Relaxed structures from a DFT study of interstitial P in Sb2Te3 (R-3m)

They can include metastable forms and reference structures, such as a clean host or a free molecule. Learned potentials proposed many of the starting structures, and made any amorphous part.

A periodic cell (PSb38Te57, charge -1), relaxed in r2SCAN+rVV10:
96
Lattice="-4.2864 9.8991 -10.3073 -15.0026 3.7122 0 -4.2864 12.3739 10.3073" pbc="T T T"
Te -19.269 13.621 -10.288
Sb -12.876 12.326 -8.352
Sb -17.154 12.334 -8.329
Sb -8.579 12.371 -8.335
Te -15.001 11.106 -6.657
Te -6.423 11.137 -6.65
Te -17.162 14.83 -6.657
Te -12.882 14.817 -6.671
Te -8.611 14.851 -6.66
Te -4.263 7.382 -6.646
Te -10.688 11.155 -6.634
Te -6.432 6.137 -3.691
Te -8.609 9.889 -3.692
Te -4.306 9.898 -3.655
Te -15.055 13.636 -3.662
Te -10.78 13.64 -3.68
Te -6.457 13.611 -3.654
Te -12.885 17.335 -3.653
Te -10.724 6.168 -3.646
Te -17.135 9.931 -3.616
Te -12.896 9.907 -3.635
Te -17.199 17.323 -3.649
Te -8.556 17.323 -3.628
Sb -8.552 4.911 -2.003
Sb -4.27 4.987 -1.952
Sb -6.447 8.634 -2.014
Sb -10.733 8.673 -1.996
Sb -12.888 12.423 -1.994
Sb -8.605 12.391 -2.002
Sb -15.02 16.11 -1.967
Sb -10.705 16.091 -1.953
Sb -17.15 19.777 -1.955
Sb -12.821 19.796 -1.966
Sb -12.834 4.956 -1.912
Sb -15.022 8.701 -1.879
Sb -17.172 12.417 -1.935
Sb -19.308 16.084 -1.95
Sb -6.425 16.063 -1.935
Sb -8.569 19.783 -1.917
Te -4.337 7.39 -0.06
Te -6.525 11.089 -0.074
Te -8.628 14.833 -0.053
Te -6.434 3.649 -0.04
Te -10.699 3.692 0.02
Te -2.156 3.747 0.029
Te -12.862 7.441 0.018
Te -8.603 7.385 -0.032
Te -10.777 11.136 -0.031
Te -17.206 14.883 0.029
Te -12.914 14.875 -0.042
Te -19.3 18.518 0.022
Te -14.888 18.62 -0.046
Te -10.643 18.558 0.001
Te -21.414 22.235 0.036
Te -17.087 22.232 0.044
Te -12.8 22.299 -0.011
Te -15.04 11.215 0.064
Sb -6.497 6.096 1.906
Sb -8.72 9.814 1.904
Sb -10.824 13.6 1.923
Sb -16.945 17.453 1.859
Sb -10.757 6.146 1.96
Sb -15.028 6.189 1.967
Sb -17.211 9.948 1.983
Sb -12.934 9.907 1.974
Sb -4.52 9.891 2.013
Sb -6.547 13.411 1.993
Sb -15.095 13.622 1.965
Sb -8.533 17.241 2.008
Sb -12.774 17.334 1.965
Sb -19.296 20.977 1.958
Sb -10.695 21.016 1.976
Sb -14.936 21.099 1.961
Te -6.556 8.505 3.586
Te -10.779 8.634 3.649
P -5.362 11.756 3.618
Te -8.76 12.338 3.581
Te -14.889 16.18 3.596
Te -17.015 19.876 3.596
Te -15.053 8.687 3.653
Te -12.906 12.39 3.652
Te -17.244 12.458 3.668
Te -10.693 16.046 3.665
Te -6.387 15.974 3.658
Te -12.8 19.797 3.666
Te -18.333 16.62 4.232
Te -6.393 11.133 6.649
Te -8.55 14.823 6.643
Te -15.002 11.125 6.684
Te -10.721 11.096 6.657
Te -12.867 14.799 6.658
Te -17.049 14.781 6.772
Te -19.283 18.688 6.756
Sb -10.675 13.594 8.3
Sb -14.963 13.557 8.422
Sb -6.434 13.615 8.369

A periodic cell (PSb38Te57, charge +1), relaxed in r2SCAN+rVV10:
96
Lattice="-4.2864 9.8991 -10.3073 -15.0026 3.7122 0 -4.2864 12.3739 10.3073" pbc="T T T"
Sb -17.254 12.411 -8.42
Sb -12.843 12.432 -8.374
Sb -8.585 12.413 -8.28
Te -17.22 14.896 -6.786
Te -4.301 7.445 -6.683
Te -6.406 11.149 -6.658
Te -8.526 14.851 -6.657
Te -10.714 11.182 -6.617
Te -12.746 14.862 -6.634
Te -14.919 11.198 -6.55
P -13.918 12.911 -4.838
Te -15.799 13.979 -3.763
Te -6.435 6.207 -3.675
Te -12.752 9.606 -3.721
Te -10.531 13.606 -3.678
Te -10.681 6.16 -3.634
Te -8.561 9.907 -3.634
Te -4.313 9.895 -3.564
Te -17.104 9.99 -3.596
Te -6.414 13.614 -3.62
Te -12.86 17.327 -3.6
Te -8.583 17.306 -3.633
Te -17.137 17.44 -3.562
Sb -12.803 12.22 -2.547
Sb -8.543 4.932 -1.956
Sb -12.836 4.952 -1.971
Sb -4.288 4.967 -1.985
Sb -6.467 8.66 -1.985
Sb -19.29 16.102 -1.973
Sb -6.43 16.116 -1.975
Sb -8.533 19.774 -1.981
Sb -17.142 19.904 -1.956
Sb -12.826 19.87 -1.956
Sb -10.646 8.623 -1.919
Sb -15.05 8.663 -1.901
Sb -8.53 12.345 -1.872
Sb -10.726 16.107 -1.877
Sb -14.952 16.288 -1.801
Sb -17.238 12.315 -1.719
Te -2.175 3.731 -0.059
Te -10.761 11.154 -0.059
Te -10.697 3.725 -0.003
Te -6.387 3.737 -0.005
Te -12.831 7.421 0.017
Te -8.546 7.405 0.021
Te -4.326 7.412 0.034
Te -14.96 11.146 0.02
Te -6.394 11.131 0.043
Te -12.875 14.811 -0.017
Te -8.557 14.847 0.014
Te -15.005 18.613 0.017
Te -10.712 18.554 -0.006
Te -21.428 22.269 -0.021
Te -17.141 22.324 0.029
Te -12.861 22.278 0
Te -23.558 25.955 0.021
Te -17.14 14.873 0.069
Te -19.28 18.605 0.072
Sb -15.039 6.194 1.882
Sb -10.73 6.216 1.915
Sb -17.093 9.918 1.889
Sb -8.635 9.917 1.895
Sb -12.875 17.221 1.892
Sb -8.602 17.308 1.948
Sb -6.408 6.241 1.99
Sb -12.878 9.883 2.009
Sb -4.293 9.889 2.047
Sb -15.041 13.594 2.005
Sb -10.751 13.586 1.951
Sb -6.478 13.571 1.979
Sb -17.16 17.27 1.986
Sb -19.315 20.9 1.97
Sb -10.795 21.037 2.024
Sb -15.002 21.098 2.059
Te -15.002 8.648 3.625
Te -10.701 8.654 3.634
Te -8.605 12.358 3.638
Te -10.717 16.069 3.625
Te -17.15 19.764 3.643
Te -6.451 8.686 3.668
Te -17.128 12.335 3.679
Te -12.839 12.372 3.672
Te -19.293 16.082 3.683
Te -14.982 16.072 3.658
Te -6.43 16.076 3.655
Te -12.874 19.789 3.667
Te -6.425 11.143 6.645
Te -8.572 14.859 6.647
Te -15.001 11.171 6.659
Te -10.711 11.174 6.671
Te -17.138 14.844 6.652
Te -12.839 14.854 6.667
Te -19.29 18.572 6.68
Sb -6.461 13.641 8.288
Sb -14.987 13.637 8.356
Sb -10.724 13.628 8.407

A periodic cell (PSb38Te57, atomic moments summing to 0.5 μB), relaxed in r2SCAN+rVV10:
96
Lattice="-4.2864 9.8991 -10.3073 -15.0026 3.7122 0 -4.2864 12.3739 10.3073" pbc="T T T"
Sb -17.219 12.345 -8.464
Sb -12.882 12.383 -8.369
Sb -8.597 12.375 -8.335
Te -17.241 14.854 -6.829
Te -4.292 7.433 -6.7
Te -15.059 11.117 -6.727
Te -6.417 11.129 -6.707
Te -10.73 11.161 -6.657
Te -8.519 14.816 -6.686
Te -12.802 14.809 -6.609
P -13.764 12.865 -4.545
Te -15.751 14.004 -3.803
Te -10.699 6.158 -3.654
Te -6.453 6.193 -3.692
Te -8.56 17.294 -3.654
Te -12.736 9.737 -3.638
Te -17.12 9.944 -3.634
Te -8.553 9.894 -3.646
Te -4.328 9.862 -3.591
Te -10.478 13.603 -3.629
Te -6.386 13.59 -3.635
Te -12.858 17.281 -3.624
Te -17.152 17.408 -3.585
Sb -12.685 12.322 -2.268
Sb -12.862 4.933 -1.989
Sb -8.543 4.927 -1.975
Sb -4.29 4.938 -2.016
Sb -6.445 8.648 -1.992
Sb -6.407 16.093 -1.969
Sb -12.838 19.822 -1.982
Sb -8.567 19.789 -2.028
Sb -17.143 19.862 -1.95
Sb -10.64 8.591 -1.946
Sb -15.015 8.657 -1.938
Sb -8.457 12.352 -1.896
Sb -19.279 16.118 -1.916
Sb -10.69 16.115 -1.897
Sb -15.001 16.217 -1.864
Sb -17.272 12.312 -1.802
Te -2.187 3.717 -0.094
Te -21.448 22.25 -0.053
Te -10.716 3.706 -0.025
Te -6.417 3.713 -0.025
Te -12.832 7.398 -0.016
Te -8.544 7.379 0.034
Te -4.323 7.389 0.014
Te -14.968 11.138 -0.011
Te -10.668 11.104 0.018
Te -12.856 14.819 -0.025
Te -8.54 14.834 0.011
Te -17.136 14.851 0.045
Te -19.279 18.54 -0.006
Te -14.998 18.6 0.014
Te -10.712 18.552 -0.032
Te -17.141 22.303 0.002
Te -12.862 22.261 -0.041
Te -6.368 11.099 0.052
Sb -15.043 6.172 1.836
Sb -10.716 6.189 1.92
Sb -17.103 9.893 1.897
Sb -12.877 9.883 1.942
Sb -8.629 9.895 1.94
Sb -10.746 13.577 1.931
Sb -12.878 17.252 1.897
Sb -19.346 21.018 1.918
Sb -6.436 6.201 1.99
Sb -4.305 9.862 2.03
Sb -15.033 13.579 1.958
Sb -6.453 13.57 1.967
Sb -17.164 17.293 1.964
Sb -8.607 17.299 1.969
Sb -15.022 21.05 1.999
Sb -10.774 21.017 1.975
Te -14.998 8.621 3.589
Te -10.715 8.628 3.627
Te -12.842 12.351 3.631
Te -8.581 12.36 3.637
Te -14.984 16.072 3.63
Te -10.719 16.075 3.629
Te -6.428 16.086 3.634
Te -17.169 19.809 3.618
Te -12.855 19.787 3.637
Te -6.41 8.636 3.681
Te -17.105 12.314 3.651
Te -19.267 16.069 3.671
Te -10.716 11.147 6.648
Te -6.439 11.122 6.61
Te -17.138 14.832 6.624
Te -12.858 14.847 6.64
Te -8.593 14.851 6.609
Te -19.295 18.57 6.639
Te -14.989 11.139 6.651
Sb -14.986 13.621 8.336
Sb -10.7 13.626 8.345
Sb -6.434 13.619 8.293
Te -4.318 12.357 10.235

A periodic cell (PSb38Te57, charge -1), relaxed in r2SCAN+rVV10:
96
Lattice="-4.2864 9.8991 -10.3073 -15.0026 3.7122 0 -4.2864 12.3739 10.3073" pbc="T T T"
Te -19.256 13.627 -10.276
Sb -17.13 12.341 -8.311
Sb -12.865 12.336 -8.34
Sb -8.569 12.382 -8.325
Te -4.26 7.382 -6.617
Te -14.988 11.108 -6.618
Te -6.426 11.14 -6.623
Te -10.692 11.158 -6.608
Te -17.162 14.838 -6.622
Te -12.891 14.824 -6.641
Te -8.61 14.858 -6.627
Te -6.433 6.127 -3.712
Te -10.717 6.166 -3.677
Te -17.15 9.911 -3.657
Te -12.894 9.914 -3.668
Te -8.607 9.885 -3.711
Te -4.313 9.884 -3.692
Te -15.049 13.627 -3.688
Te -10.781 13.632 -3.707
Te -6.473 13.613 -3.686
Te -17.2 17.323 -3.674
Te -12.898 17.336 -3.688
Te -8.56 17.337 -3.662
Sb -8.568 4.899 -2.007
Sb -4.288 4.964 -1.959
Sb -6.465 8.621 -2.016
Sb -10.749 8.659 -2.012
Sb -17.189 12.399 -1.962
Sb -12.907 12.414 -2
Sb -8.633 12.379 -2.005
Sb -19.335 16.074 -1.972
Sb -15.035 16.107 -1.969
Sb -10.72 16.09 -1.963
Sb -6.444 16.058 -1.959
Sb -17.158 19.765 -1.959
Sb -12.819 19.791 -1.989
Sb -12.846 4.949 -1.917
Sb -15.036 8.707 -1.9
Sb -8.554 19.777 -1.909
Te -4.332 7.363 -0.076
Te -6.526 11.087 -0.084
Te -8.651 14.848 -0.072
Te -14.895 18.618 -0.057
Te -10.699 3.691 0.024
Te -6.434 3.652 -0.032
Te -2.15 3.762 0.044
Te -12.868 7.444 0.019
Te -8.606 7.39 -0.025
Te -10.772 11.132 -0.023
Te -17.215 14.882 0.016
Te -12.913 14.881 -0.041
Te -19.298 18.515 0.016
Te -10.644 18.565 -0.011
Te -12.79 22.29 -0.01
Te -15.046 11.216 0.058
Te -21.397 22.226 0.052
Te -17.079 22.223 0.054
Sb -6.491 6.108 1.933
Sb -8.695 9.832 1.916
Sb -10.816 13.6 1.939
Sb -16.96 17.434 1.891
Sb -15.011 6.203 1.983
Sb -10.75 6.16 1.97
Sb -12.924 9.916 1.981
Sb -4.499 9.879 1.981
Sb -17.196 9.964 2.002
Sb -6.555 13.449 1.969
Sb -15.079 13.635 1.958
Sb -8.522 17.248 2.017
Sb -12.77 17.342 1.97
Sb -19.264 20.983 1.974
Sb -10.683 21.023 1.987
Sb -14.934 21.099 1.968
P -5.396 11.743 3.546
Te -6.541 8.522 3.618
Te -8.747 12.354 3.611
Te -14.874 16.171 3.615
Te -17.004 19.875 3.635
Te -10.779 8.648 3.673
Te -15.049 8.698 3.688
Te -12.914 12.397 3.676
Te -17.237 12.479 3.692
Te -6.387 15.97 3.688
Te -10.696 16.051 3.686
Te -12.797 19.795 3.689
Te -18.382 16.589 4.238
Te -10.714 11.103 6.631
Te -12.86 14.789 6.643
Te -8.54 14.794 6.618
Te -15.011 11.126 6.654
Te -6.342 11.157 6.683
Te -19.274 18.693 6.738
Te -17.025 14.784 6.751
Sb -10.68 13.581 8.305
Sb -14.978 13.542 8.416
Sb -6.433 13.627 8.385

A periodic cell (PSb38Te57, charge +1), relaxed in r2SCAN+rVV10:
96
Lattice="-4.2864 9.8991 -10.3073 -15.0026 3.7122 0 -4.2864 12.3739 10.3073" pbc="T T T"
Sb -17.241 12.431 -8.405
Sb -12.837 12.421 -8.371
Sb -8.569 12.429 -8.29
Te -17.238 14.916 -6.767
Te -4.295 7.448 -6.635
Te -10.697 11.188 -6.609
Te -6.419 11.165 -6.639
Te -12.81 14.903 -6.639
Te -8.529 14.869 -6.625
Te -14.924 11.196 -6.518
P -13.853 12.88 -4.766
Te -15.766 14.028 -3.801
Te -10.698 6.157 -3.664
Te -6.434 6.199 -3.7
Te -12.726 9.64 -3.741
Te -17.127 9.941 -3.66
Te -10.546 13.596 -3.692
Te -6.415 13.612 -3.655
Te -8.581 17.305 -3.669
Te -8.551 9.89 -3.649
Te -4.342 9.886 -3.61
Te -12.87 17.323 -3.618
Te -17.148 17.415 -3.593
Sb -12.784 12.204 -2.442
Sb -12.865 4.938 -1.985
Sb -8.562 4.928 -1.978
Sb -4.303 4.956 -1.986
Sb -6.464 8.644 -1.976
Sb -19.311 16.081 -1.984
Sb -6.45 16.104 -1.979
Sb -12.85 19.849 -1.955
Sb -8.558 19.768 -1.99
Sb -17.168 19.879 -1.969
Sb -15.043 8.649 -1.95
Sb -10.648 8.599 -1.923
Sb -8.534 12.344 -1.895
Sb -10.739 16.093 -1.91
Sb -17.236 12.302 -1.8
Sb -14.985 16.252 -1.801
Te -2.172 3.747 -0.068
Te -10.707 3.723 -0.002
Te -6.403 3.743 -0.002
Te -12.852 7.428 -0.006
Te -8.542 7.404 0.034
Te -4.301 7.417 0.031
Te -14.971 11.146 -0.02
Te -10.729 11.142 -0.026
Te -6.399 11.13 0.044
Te -17.151 14.846 0.045
Te -12.862 14.818 -0.006
Te -8.559 14.847 0.017
Te -15.005 18.619 0.033
Te -10.709 18.551 -0.003
Te -8.568 22.25 0.018
Te -21.431 22.272 -0.017
Te -17.144 22.317 0.028
Te -12.851 22.283 0.013
Te -19.286 18.591 0.062
Sb -15.043 6.22 1.889
Sb -10.732 6.238 1.915
Sb -17.09 9.935 1.919
Sb -8.621 9.92 1.927
Sb -12.852 17.25 1.916
Sb -6.408 6.25 2.027
Sb -12.866 9.902 2.006
Sb -4.279 9.896 2.044
Sb -15.011 13.594 1.989
Sb -10.719 13.604 1.974
Sb -6.455 13.581 1.996
Sb -17.131 17.28 2.005
Sb -8.578 17.33 1.979
Sb -19.293 20.916 1.969
Sb -10.767 21.043 2.032
Sb -14.973 21.09 2.048
Te -14.998 8.661 3.658
Te -10.725 8.672 3.666
Te -6.443 8.682 3.704
Te -17.124 12.353 3.7
Te -12.845 12.373 3.689
Te -8.594 12.366 3.682
Te -19.285 16.079 3.707
Te -14.978 16.062 3.681
Te -10.711 16.084 3.666
Te -6.419 16.085 3.681
Te -17.144 19.766 3.668
Te -12.868 19.797 3.697
Te -6.436 11.139 6.622
Te -15.008 11.157 6.626
Te -17.14 14.839 6.625
Te -12.841 14.846 6.642
Te -8.584 14.86 6.622
Te -19.295 18.555 6.626
Te -10.718 11.164 6.653
Sb -15.004 13.62 8.343
Sb -6.469 13.631 8.272
Sb -10.739 13.624 8.394

A periodic cell (PSb38Te57, atomic moments summing to 0.5 μB), relaxed in r2SCAN+rVV10:
96
Lattice="-4.2864 9.8991 -10.3073 -15.0026 3.7122 0 -4.2864 12.3739 10.3073" pbc="T T T"
Sb -17.2 12.358 -8.431
Sb -12.875 12.386 -8.373
Sb -8.586 12.392 -8.327
Te -17.244 14.867 -6.792
Te -4.296 7.426 -6.659
Te -15.039 11.115 -6.691
Te -6.423 11.132 -6.668
Te -10.725 11.169 -6.632
Te -12.86 14.85 -6.617
Te -8.525 14.829 -6.646
P -13.726 12.856 -4.506
Te -15.725 14.022 -3.82
Te -10.7 6.16 -3.695
Te -6.446 6.184 -3.717
Te -12.732 9.747 -3.679
Te -17.137 9.928 -3.683
Te -8.545 9.881 -3.67
Te -10.492 13.576 -3.664
Te -6.389 13.574 -3.672
Te -12.867 17.289 -3.657
Te -8.562 17.289 -3.7
Te -4.347 9.859 -3.623
Te -17.156 17.391 -3.629
Sb -12.681 12.288 -2.227
Sb -12.885 4.932 -2.011
Sb -8.564 4.922 -1.997
Sb -4.3 4.935 -2.014
Sb -10.646 8.581 -1.957
Sb -6.453 8.63 -1.986
Sb -15.024 8.654 -1.973
Sb -6.423 16.076 -1.995
Sb -17.163 19.847 -1.977
Sb -12.858 19.817 -1.989
Sb -8.578 19.779 -2.04
Sb -17.268 12.312 -1.85
Sb -8.473 12.342 -1.913
Sb -19.287 16.099 -1.929
Sb -10.711 16.096 -1.935
Sb -15.02 16.21 -1.87
Te -2.178 3.723 -0.088
Te -21.446 22.25 -0.05
Te -10.725 3.709 -0.031
Te -6.421 3.716 -0.024
Te -12.855 7.413 -0.031
Te -8.543 7.381 0.038
Te -4.309 7.385 0.023
Te -14.965 11.142 -0.029
Te -10.648 11.094 0.035
Te -17.14 14.831 0.041
Te -12.857 14.821 -0.02
Te -8.548 14.834 0.003
Te -19.283 18.539 -0.011
Te -10.71 18.544 -0.037
Te -15.002 18.614 0.022
Te -17.149 22.304 -0.006
Te -12.861 22.27 -0.032
Te -6.37 11.089 0.053
Sb -15.033 6.18 1.858
Sb -10.724 6.211 1.918
Sb -17.089 9.904 1.917
Sb -12.86 17.269 1.913
Sb -19.331 21.027 1.928
Sb -6.434 6.2 2.021
Sb -12.861 9.892 1.965
Sb -8.604 9.893 1.965
Sb -4.281 9.864 2.034
Sb -15.002 13.59 1.972
Sb -10.718 13.588 1.955
Sb -6.432 13.586 1.978
Sb -17.149 17.311 1.985
Sb -8.588 17.311 1.978
Sb -10.754 21.032 1.984
Sb -15.002 21.059 2.005
Te -14.989 8.618 3.631
Te -10.727 8.635 3.669
Te -6.405 8.626 3.718
Te -17.097 12.322 3.686
Te -12.84 12.355 3.671
Te -8.573 12.366 3.675
Te -19.274 16.073 3.699
Te -14.983 16.075 3.665
Te -10.719 16.081 3.661
Te -6.429 16.093 3.666
Te -17.162 19.809 3.655
Te -12.864 19.798 3.666
Te -14.995 11.13 6.602
Te -10.72 11.137 6.616
Te -6.439 11.12 6.584
Te -17.14 14.835 6.585
Te -12.858 14.841 6.607
Te -8.591 14.853 6.585
Te -19.3 18.563 6.593
Sb -15.007 13.611 8.315
Sb -10.717 13.62 8.332
Sb -6.45 13.612 8.28
Te -4.314 12.355 10.24

A periodic cell (PSb20Te30, charge -1), relaxed in r2SCAN+rVV10:
51
Lattice="10.7161 -3.7122 0 -4.2864 2.4748 -10.3073 0 14.8487 0" pbc="T T T"
Te 4.308 2.438 -10.305
Te -2.095 6.079 -10.279
Te 6.411 13.497 -10.294
Te 0.004 2.522 -10.181
Te 2.145 13.76 -10.158
Sb 2.063 8.599 -8.502
Sb 6.49 1.213 -8.4
Sb 4.312 4.83 -8.396
Sb -2.121 8.644 -8.425
Sb 6.381 8.602 -8.418
Sb 0.007 12.289 -8.375
Sb 4.268 12.322 -8.269
Sb -2.122 16.041 -8.266
Sb 2.158 1.224 -8.182
Sb 0.017 4.938 -8.185
Te 4.137 7.423 -6.838
Te 6.429 3.635 -6.706
Te 2.079 11.036 -6.678
Te -2.183 11.099 -6.722
Te 4.281 -0.059 -6.59
Te -2.191 3.698 -6.574
Te -0.027 7.485 -6.617
Te 6.401 11.046 -6.63
Te -0.022 14.82 -6.564
Te 2.177 3.781 -6.49
Te 6.013 7.3 -4.122
Te 6.469 -1.337 -3.68
Te 4.243 2.23 -3.667
Te 8.685 2.281 -3.656
Te 0.077 2.375 -3.697
P 6.525 4.978 -3.688
Te 2.207 6.096 -3.731
Te -0.069 9.838 -3.727
Te 2.151 13.53 -3.658
Te 8.615 9.962 -3.625
Te 4.221 10.12 -3.53
Sb 4.463 4.705 -2.117
Sb 8.654 -2.464 -1.992
Sb 6.472 1.114 -1.986
Sb 8.54 4.78 -2.038
Sb 0.119 4.864 -1.983
Sb 2.103 8.616 -2.01
Sb -0.016 12.308 -1.979
Sb 2.117 1.14 -1.895
Sb 6.405 8.933 -1.826
Sb 4.249 12.476 -1.83
Te 4.239 7.409 -0.1
Te 8.501 7.385 -0.064
Te 6.416 3.602 -0.009
Te 0.028 7.339 -0.001
Te 2.133 11.118 -0.009

A periodic cell (PSb20Te30, charge +1), relaxed in HSE06:
51
Lattice="10.7161 -3.7122 0 -4.2864 2.4748 -10.3073 0 14.8487 0" pbc="T T T"
Te 4.344 2.52 -10.269
Te 4.309 9.986 -10.293
Te -2.077 13.622 -10.297
Te 2.182 13.64 -10.305
Te -4.249 2.583 -10.249
Te -2.114 6.167 -10.245
Te 2.193 6.175 -10.234
Te -4.206 9.899 -10.221
Sb -2.226 8.73 -8.392
Sb 6.392 8.671 -8.388
Sb -0.044 12.425 -8.381
Sb -2.165 16.008 -8.357
Sb 2.158 1.232 -8.264
Sb 4.353 5.014 -8.348
Sb 2.138 8.696 -8.317
Sb 4.304 12.404 -8.305
Sb 6.461 1.351 -8.182
Sb -0.035 4.836 -8.238
Te 4.33 7.477 -6.662
Te -2.234 11.234 -6.748
Te -0.018 14.836 -6.663
Te 4.301 0.019 -6.608
Te -2.141 3.701 -6.61
Te 2.162 3.683 -6.637
Te 6.449 3.793 -6.568
Te 0.137 7.416 -6.56
Te 2.188 11.185 -6.598
Te 6.442 11.178 -6.649
P 1.155 9.226 -4.75
Te 2.345 5.911 -3.752
Te -0.704 10.402 -3.811
Te 4.496 9.852 -3.697
Te 6.493 -1.183 -3.633
Te 4.367 2.448 -3.627
Te 0.045 2.502 -3.602
Te 8.65 2.47 -3.595
Te 6.422 6.114 -3.562
Te 2.15 13.648 -3.585
Te 8.599 10.011 -3.529
Sb 2.282 8.498 -2.507
Sb 2.189 1.279 -1.962
Sb 8.545 -2.374 -1.928
Sb 6.447 1.25 -1.918
Sb 0.001 4.908 -1.889
Sb 4.296 4.9 -1.874
Sb 8.43 4.914 -1.893
Sb 4.276 12.424 -1.941
Sb 6.447 8.705 -1.825
Sb -0.057 12.626 -1.737
Te 4.345 -0.011 -0.007
Te 4.278 7.42 -0.021

A periodic cell (PSb20Te30, net moment 1 μB), relaxed in HSE06:
51
Lattice="10.7161 -3.7122 0 -4.2864 2.4748 -10.3073 0 14.8487 0" pbc="T T T"
Te 4.325 2.522 -10.261
Te -2.138 6.156 -10.28
Te 0.062 9.859 -10.266
Te 4.308 9.952 -10.28
Te 2.178 13.651 -10.289
Te 6.454 -1.135 -10.239
Te 2.197 6.15 -10.25
Sb -2.163 8.667 -8.369
Sb 6.415 8.668 -8.414
Sb 0.006 12.404 -8.392
Sb 2.16 1.279 -8.274
Sb -0.027 4.921 -8.312
Sb 4.343 5.002 -8.316
Sb 2.131 8.679 -8.342
Sb 4.293 12.427 -8.324
Sb -2.143 16.062 -8.327
Sb 6.442 1.305 -8.233
Te -2.204 11.188 -6.771
Te 0.031 7.401 -6.677
Te 4.327 7.465 -6.661
Te 2.13 11.196 -6.667
Te 6.438 11.16 -6.677
Te -0.006 14.861 -6.663
Te 4.284 0.042 -6.596
Te -2.144 3.717 -6.62
Te 2.15 3.747 -6.626
Te 6.446 3.771 -6.586
P 1.32 9.236 -4.426
Te -0.696 10.399 -3.811
Te 6.483 -1.218 -3.656
Te 4.347 2.432 -3.642
Te 0.042 2.477 -3.636
Te 8.625 2.48 -3.615
Te 2.294 6.035 -3.631
Te 6.403 6.152 -3.584
Te 4.445 9.852 -3.629
Te 2.157 13.598 -3.619
Te 8.582 10 -3.541
Sb 2.294 8.577 -2.144
Sb 2.173 1.247 -1.978
Sb 4.291 12.415 -1.957
Sb 8.573 -2.383 -1.939
Sb 6.446 1.234 -1.936
Sb 4.307 4.88 -1.895
Sb 8.466 4.939 -1.915
Sb 0.01 4.955 -1.927
Sb 6.476 8.709 -1.865
Sb -0.039 12.551 -1.797
Te 4.328 -0.016 -0.027
Te 0.046 7.427 -0.002
Te 2.163 11.142 -0.039

A periodic cell (PSb20Te30, charge -1), relaxed in HSE06:
51
Lattice="10.7161 -3.7122 0 -4.2864 2.4748 -10.3073 0 14.8487 0" pbc="T T T"
Te 4.329 2.563 -10.293
Te 4.244 9.902 -10.306
Sb 6.498 1.165 -8.356
Sb -0.018 4.875 -8.396
Sb 4.294 4.997 -8.355
Sb 6.289 8.625 -8.423
Sb 2.067 8.666 -8.38
Sb -0.246 12.281 -8.377
Sb 4.153 12.38 -8.389
Sb -2.299 15.88 -8.395
Sb 2.27 1.271 -8.34
Sb -2.206 8.554 -8.325
P -1.185 14.145 -6.848
Te 4.363 0.04 -6.692
Te -2.135 3.628 -6.708
Te 6.407 3.709 -6.65
Te 2.219 3.782 -6.725
Te -0.049 7.404 -6.683
Te -2.249 10.973 -6.727
Te 2.033 11.178 -6.707
Te 6.252 11.196 -6.733
Te 4.214 7.504 -6.644
Te 0.771 0.455 -6.039
Te 4.286 2.387 -3.715
Te 2.151 6.138 -3.709
Te 6.449 6.17 -3.714
Te -0.025 9.882 -3.707
Te 4.295 9.862 -3.712
Te 6.371 -1.276 -3.646
Te 8.567 2.438 -3.645
Te 8.553 9.933 -3.613
Te 2.203 13.515 -3.613
Te -0.002 2.6 -3.545
Sb 2.097 8.603 -2.079
Sb 6.342 1.176 -2.006
Sb 8.541 4.923 -2.001
Sb 4.275 4.957 -2.008
Sb 6.35 8.653 -2.017
Sb -0.044 12.376 -2.005
Sb 8.505 -2.49 -1.855
Sb 2.156 1.241 -1.946
Sb -0.081 4.944 -1.928
Sb 4.258 12.331 -1.937
Te 2.191 3.649 -0.066
Te 4.264 7.325 -0.143
Te 2.07 11.078 -0.1
Te 10.633 11.156 -0.068
Te 4.271 -0.055 -0.012
Te 6.426 3.709 -0.017
Te 0.004 7.514 -0.01
Te 6.379 11.147 -0.008

A periodic cell (PSb20Te30, charge -3), relaxed in HSE06:
51
Lattice="10.7161 -3.7122 0 -4.2864 2.4748 -10.3073 0 14.8487 0" pbc="T T T"
Te 2.152 6.236 -10.304
Te 4.28 9.932 -10.294
Te 6.429 13.567 -10.301
Sb -2.165 8.373 -8.594
Sb 2.25 1.406 -8.502
Sb 4.07 12.476 -8.462
Sb 0.015 4.858 -8.421
Sb 2.142 8.713 -8.37
Sb 6.463 1.135 -8.324
Sb 4.347 5.079 -8.34
Sb 6.706 8.693 -8.018
Sb -0.245 12.565 -7.966
Sb -2.202 15.712 -7.956
Te 4.225 0.118 -6.753
Te -0.033 7.323 -6.798
Te -2.131 10.485 -6.765
Te 6.432 3.677 -6.735
Te 2.189 3.826 -6.71
Te -2.143 3.744 -6.646
Te 4.281 7.537 -6.567
Te 2.071 11.188 -6.637
Te 5.96 11.527 -6.627
P -2.199 13.529 -6.636
Te 0.46 15.172 -6.583
Te 2.221 6.15 -3.767
Te 2.099 13.498 -3.78
Te 4.315 2.408 -3.726
Te -0.007 2.482 -3.687
Te 8.594 2.499 -3.672
Te 4.328 9.836 -3.711
Te 0.011 9.919 -3.667
Te 6.47 -1.207 -3.637
Te 6.473 6.21 -3.639
Te 8.575 9.989 -3.464
Sb 2.127 1.218 -2.15
Sb 0.044 4.991 -2.059
Sb 4.256 12.365 -2.062
Sb 8.584 4.922 -2.022
Sb 4.276 4.999 -1.991
Sb 2.17 8.706 -2.043
Sb 6.357 1.171 -1.938
Sb 6.451 8.647 -1.879
Sb 0.051 12.382 -1.894
Sb 8.576 -2.464 -1.794
Te 2.179 3.509 -0.224
Te 2.164 11.078 -0.157
Te 4.227 -0.064 -0.106
Te 0.065 7.431 -0.079
Te 6.296 11.249 -0.11
Te 8.686 0.181 -0.022
Te 4.273 7.407 -0.035
